Relaxed structures: Nb5C2N3

In Nb5C2N3, every Nb atom was replaced by Ti or Zr. Each began in the structure of Nb5C2N3, and the atoms and the lattice relaxed within its symmetry.

Nb5C2N3 (P-6m2), relaxed in r2SCAN (our DFT code):
{"group": "P-6m2", "cell": {"a": 2.993, "c": 14.316}, "sites": [["C", "2g", 0, 0, 0.2005], ["N", "1a", 0, 0, 0], ["N", "2g", 0, 0, 0.4023], ["Nb", "1d", "1/3", "2/3", 0.5], ["Nb", "2h", "1/3", "2/3", 0.1011], ["Nb", "2h", "1/3", "2/3", 0.299]]}

Nb5C2N3 (P-6m2), relaxed in PBEsol (our DFT code):
{"group": "P-6m2", "cell": {"a": 2.972, "c": 14.238}, "sites": [["C", "2g", 0, 0, 0.2005], ["N", "1a", 0, 0, 0], ["N", "2g", 0, 0, 0.4023], ["Nb", "1d", "1/3", "2/3", 0.5], ["Nb", "2h", "1/3", "2/3", 0.1008], ["Nb", "2h", "1/3", "2/3", 0.2994]]}

Nb5C2N3 (P-6m2), relaxed in optB86b-vdW (VASP):
{"group": "P-6m2", "cell": {"a": 3.002, "c": 14.411}, "sites": [["C", "2g", 0, 0, 0.2004], ["N", "1a", 0, 0, 0], ["N", "2g", 0, 0, 0.4022], ["Nb", "1d", "1/3", "2/3", 0.5], ["Nb", "2h", "1/3", "2/3", 0.1009], ["Nb", "2h", "1/3", "2/3", 0.2992]]}

Nb5C2N3 (P-6m2), relaxed in LAK (VASP):
{"group": "P-6m2", "cell": {"a": 3.019, "c": 14.436}, "sites": [["C", "2g", 0, 0, 0.2004], ["N", "1a", 0, 0, 0], ["N", "2g", 0, 0, 0.4021], ["Nb", "1d", "1/3", "2/3", 0.5], ["Nb", "2h", "1/3", "2/3", 0.1014], ["Nb", "2h", "1/3", "2/3", 0.2984]]}

Nb5C2N3 (P-6m2), relaxed in OFR2 (VASP):
{"group": "P-6m2", "cell": {"a": 2.983, "c": 14.291}, "sites": [["C", "2g", 0, 0, 0.2005], ["N", "1a", 0, 0, 0], ["N", "2g", 0, 0, 0.4023], ["Nb", "1d", "1/3", "2/3", 0.5], ["Nb", "2h", "1/3", "2/3", 0.1008], ["Nb", "2h", "1/3", "2/3", 0.2993]]}

Nb5C2N3 (P-6m2), relaxed in HSE06 (our DFT code):
{"group": "P-6m2", "cell": {"a": 2.975, "c": 14.224}, "sites": [["C", "2g", 0, 0, 0.2003], ["N", "1a", 0, 0, 0], ["N", "2g", 0, 0, 0.402], ["Nb", "1d", "1/3", "2/3", 0.5], ["Nb", "2h", "1/3", "2/3", 0.1011], ["Nb", "2h", "1/3", "2/3", 0.299]]}

Nb5C2N3 (P-6m2), relaxed in HISS (our DFT code):
{"group": "P-6m2", "cell": {"a": 2.969, "c": 14.178}, "sites": [["C", "2g", 0, 0, 0.2002], ["N", "1a", 0, 0, 0], ["N", "2g", 0, 0, 0.4019], ["Nb", "1d", "1/3", "2/3", 0.5], ["Nb", "2h", "1/3", "2/3", 0.1013], ["Nb", "2h", "1/3", "2/3", 0.2988]]}

Nb5C2N3 (P-6m2), relaxed in WC (SIESTA):
{"group": "P-6m2", "cell": {"a": 2.982, "c": 14.289}, "sites": [["C", "2g", 0, 0, 0.2005], ["N", "1a", 0, 0, 0], ["N", "2g", 0, 0, 0.4022], ["Nb", "1d", "1/3", "2/3", 0.5], ["Nb", "2h", "1/3", "2/3", 0.1008], ["Nb", "2h", "1/3", "2/3", 0.2994]]}

Ti5C2N3 (P-6m2), relaxed in PBEsol (our DFT code):
{"group": "P-6m2", "cell": {"a": 2.92, "c": 13.418}, "sites": [["C", "2g", 0, 0, 0.2008], ["N", "1a", 0, 0, 0], ["N", "2g", 0, 0, 0.4026], ["Ti", "1d", "1/3", "2/3", 0.5], ["Ti", "2h", "1/3", "2/3", 0.1], ["Ti", "2h", "1/3", "2/3", 0.2997]]}

Ti5C2N3 (P-6m2), relaxed in optB86b-vdW (VASP):
{"group": "P-6m2", "cell": {"a": 2.939, "c": 13.5}, "sites": [["C", "2g", 0, 0, 0.2008], ["N", "1a", 0, 0, 0], ["N", "2g", 0, 0, 0.4025], ["Ti", "1d", "1/3", "2/3", 0.5], ["Ti", "2h", "1/3", "2/3", 0.1001], ["Ti", "2h", "1/3", "2/3", 0.2996]]}

Ti5C2N3 (P-6m2), relaxed in LAK (VASP):
{"group": "P-6m2", "cell": {"a": 2.975, "c": 13.584}, "sites": [["C", "2g", 0, 0, 0.2008], ["N", "1a", 0, 0, 0], ["N", "2g", 0, 0, 0.4027], ["Ti", "1d", "1/3", "2/3", 0.5], ["Ti", "2h", "1/3", "2/3", 0.1004], ["Ti", "2h", "1/3", "2/3", 0.299]]}

Ti5C2N3 (P-6m2), relaxed in OFR2 (VASP):
{"group": "P-6m2", "cell": {"a": 2.939, "c": 13.461}, "sites": [["C", "2g", 0, 0, 0.2009], ["N", "1a", 0, 0, 0], ["N", "2g", 0, 0, 0.4025], ["Ti", "1d", "1/3", "2/3", 0.5], ["Ti", "2h", "1/3", "2/3", 0.1001], ["Ti", "2h", "1/3", "2/3", 0.2995]]}

Ti5C2N3 (P-6m2), relaxed in HSE06 (our DFT code):
{"group": "P-6m2", "cell": {"a": 2.932, "c": 13.384}, "sites": [["C", "2g", 0, 0, 0.201], ["N", "1a", 0, 0, 0], ["N", "2g", 0, 0, 0.4028], ["Ti", "1d", "1/3", "2/3", 0.5], ["Ti", "2h", "1/3", "2/3", 0.1004], ["Ti", "2h", "1/3", "2/3", 0.2992]]}

Ti5C2N3 (P-6m2), relaxed in HISS (our DFT code):
{"group": "P-6m2", "cell": {"a": 2.924, "c": 13.315}, "sites": [["C", "2g", 0, 0, 0.201], ["N", "1a", 0, 0, 0], ["N", "2g", 0, 0, 0.4027], ["Ti", "1d", "1/3", "2/3", 0.5], ["Ti", "2h", "1/3", "2/3", 0.1006], ["Ti", "2h", "1/3", "2/3", 0.2992]]}

Zr5C2N3 (P-6m2), relaxed in PBEsol (our DFT code):
{"group": "P-6m2", "cell": {"a": 3.161, "c": 14.472}, "sites": [["C", "2g", 0, 0, 0.201], ["N", "1a", 0, 0, 0], ["N", "2g", 0, 0, 0.4034], ["Zr", "1d", "1/3", "2/3", 0.5], ["Zr", "2h", "1/3", "2/3", 0.1004], ["Zr", "2h", "1/3", "2/3", 0.2991]]}

Zr5C2N3 (P-6m2), relaxed in optB86b-vdW (VASP):
{"group": "P-6m2", "cell": {"a": 3.179, "c": 14.563}, "sites": [["C", "2g", 0, 0, 0.2011], ["N", "1a", 0, 0, 0], ["N", "2g", 0, 0, 0.4035], ["Zr", "1d", "1/3", "2/3", 0.5], ["Zr", "2h", "1/3", "2/3", 0.1004], ["Zr", "2h", "1/3", "2/3", 0.2989]]}

Zr5C2N3 (P-6m2), relaxed in LAK (VASP):
{"group": "P-6m2", "cell": {"a": 3.218, "c": 14.673}, "sites": [["C", "2g", 0, 0, 0.2011], ["N", "1a", 0, 0, 0], ["N", "2g", 0, 0, 0.4037], ["Zr", "1d", "1/3", "2/3", 0.5], ["Zr", "2h", "1/3", "2/3", 0.1008], ["Zr", "2h", "1/3", "2/3", 0.2984]]}

Zr5C2N3 (P-6m2), relaxed in OFR2 (VASP):
{"group": "P-6m2", "cell": {"a": 3.179, "c": 14.512}, "sites": [["C", "2g", 0, 0, 0.2011], ["N", "1a", 0, 0, 0], ["N", "2g", 0, 0, 0.4034], ["Zr", "1d", "1/3", "2/3", 0.5], ["Zr", "2h", "1/3", "2/3", 0.1003], ["Zr", "2h", "1/3", "2/3", 0.299]]}

Zr5C2N3 (P-6m2), relaxed in HSE06 (our DFT code):
{"group": "P-6m2", "cell": {"a": 3.176, "c": 14.48}, "sites": [["C", "2g", 0, 0, 0.2011], ["N", "1a", 0, 0, 0], ["N", "2g", 0, 0, 0.4036], ["Zr", "1d", "1/3", "2/3", 0.5], ["Zr", "2h", "1/3", "2/3", 0.1008], ["Zr", "2h", "1/3", "2/3", 0.2991]]}

Zr5C2N3 (P-6m2), relaxed in HISS (our DFT code):
{"group": "P-6m2", "cell": {"a": 3.171, "c": 14.446}, "sites": [["C", "2g", 0, 0, 0.201], ["N", "1a", 0, 0, 0], ["N", "2g", 0, 0, 0.4036], ["Zr", "1d", "1/3", "2/3", 0.5], ["Zr", "2h", "1/3", "2/3", 0.101], ["Zr", "2h", "1/3", "2/3", 0.2992]]}

Zr5C2N3 (P-6m2), relaxed in WC (SIESTA):
{"group": "P-6m2", "cell": {"a": 3.171, "c": 14.523}, "sites": [["C", "2g", 0, 0, 0.201], ["N", "1a", 0, 0, 0], ["N", "2g", 0, 0, 0.4034], ["Zr", "1d", "1/3", "2/3", 0.5], ["Zr", "2h", "1/3", "2/3", 0.1004], ["Zr", "2h", "1/3", "2/3", 0.299]]}

Zr5C2N3 (P-6m2), held on the lattice of Nb5C2N3, relaxed in r2SCAN (our DFT code):
{"group": "P-6m2", "cell": {"a": 2.994, "c": 14.316}, "sites": [["C", "2g", 0, 0, 0.2007], ["N", "1a", 0, 0, 0], ["N", "2g", 0, 0, 0.4028], ["Zr", "1d", "1/3", "2/3", 0.5], ["Zr", "2h", "1/3", "2/3", 0.1005], ["Zr", "2h", "1/3", "2/3", 0.2995]]}

Zr5C2N3 (P-6m2), held on the lattice of Nb5C2N3, relaxed in PBEsol (our DFT code):
{"group": "P-6m2", "cell": {"a": 2.972, "c": 14.238}, "sites": [["C", "2g", 0, 0, 0.2007], ["N", "1a", 0, 0, 0], ["N", "2g", 0, 0, 0.4027], ["Zr", "1d", "1/3", "2/3", 0.5], ["Zr", "2h", "1/3", "2/3", 0.1002], ["Zr", "2h", "1/3", "2/3", 0.2998]]}

Zr5C2N3 (P-6m2), held on the lattice of Nb5C2N3, relaxed in optB86b-vdW (VASP):
{"group": "P-6m2", "cell": {"a": 3.002, "c": 14.411}, "sites": [["C", "2g", 0, 0, 0.2007], ["N", "1a", 0, 0, 0], ["N", "2g", 0, 0, 0.4027], ["Zr", "1d", "1/3", "2/3", 0.5], ["Zr", "2h", "1/3", "2/3", 0.1003], ["Zr", "2h", "1/3", "2/3", 0.2997]]}

Zr5C2N3 (P-6m2), held on the lattice of Nb5C2N3, relaxed in LAK (VASP):
{"group": "P-6m2", "cell": {"a": 3.019, "c": 14.437}, "sites": [["C", "2g", 0, 0, 0.2007], ["N", "1a", 0, 0, 0], ["N", "2g", 0, 0, 0.4028], ["Zr", "1d", "1/3", "2/3", 0.5], ["Zr", "2h", "1/3", "2/3", 0.1008], ["Zr", "2h", "1/3", "2/3", 0.2992]]}

Zr5C2N3 (P-6m2), held on the lattice of Nb5C2N3, relaxed in OFR2 (VASP):
{"group": "P-6m2", "cell": {"a": 2.983, "c": 14.29}, "sites": [["C", "2g", 0, 0, 0.2007], ["N", "1a", 0, 0, 0], ["N", "2g", 0, 0, 0.4026], ["Zr", "1d", "1/3", "2/3", 0.5], ["Zr", "2h", "1/3", "2/3", 0.1002], ["Zr", "2h", "1/3", "2/3", 0.2997]]}

Zr5C2N3 (P-6m2), held on the lattice of Nb5C2N3, relaxed in HSE06 (our DFT code):
{"group": "P-6m2", "cell": {"a": 2.975, "c": 14.224}, "sites": [["C", "2g", 0, 0, 0.2007], ["N", "1a", 0, 0, 0], ["N", "2g", 0, 0, 0.4028], ["Zr", "1d", "1/3", "2/3", 0.5], ["Zr", "2h", "1/3", "2/3", 0.1006], ["Zr", "2h", "1/3", "2/3", 0.2997]]}

Zr5C2N3 (P-6m2), held on the lattice of Nb5C2N3, relaxed in HISS (our DFT code):
{"group": "P-6m2", "cell": {"a": 2.969, "c": 14.178}, "sites": [["C", "2g", 0, 0, 0.2007], ["N", "1a", 0, 0, 0], ["N", "2g", 0, 0, 0.4028], ["Zr", "1d", "1/3", "2/3", 0.5], ["Zr", "2h", "1/3", "2/3", 0.1008], ["Zr", "2h", "1/3", "2/3", 0.2997]]}
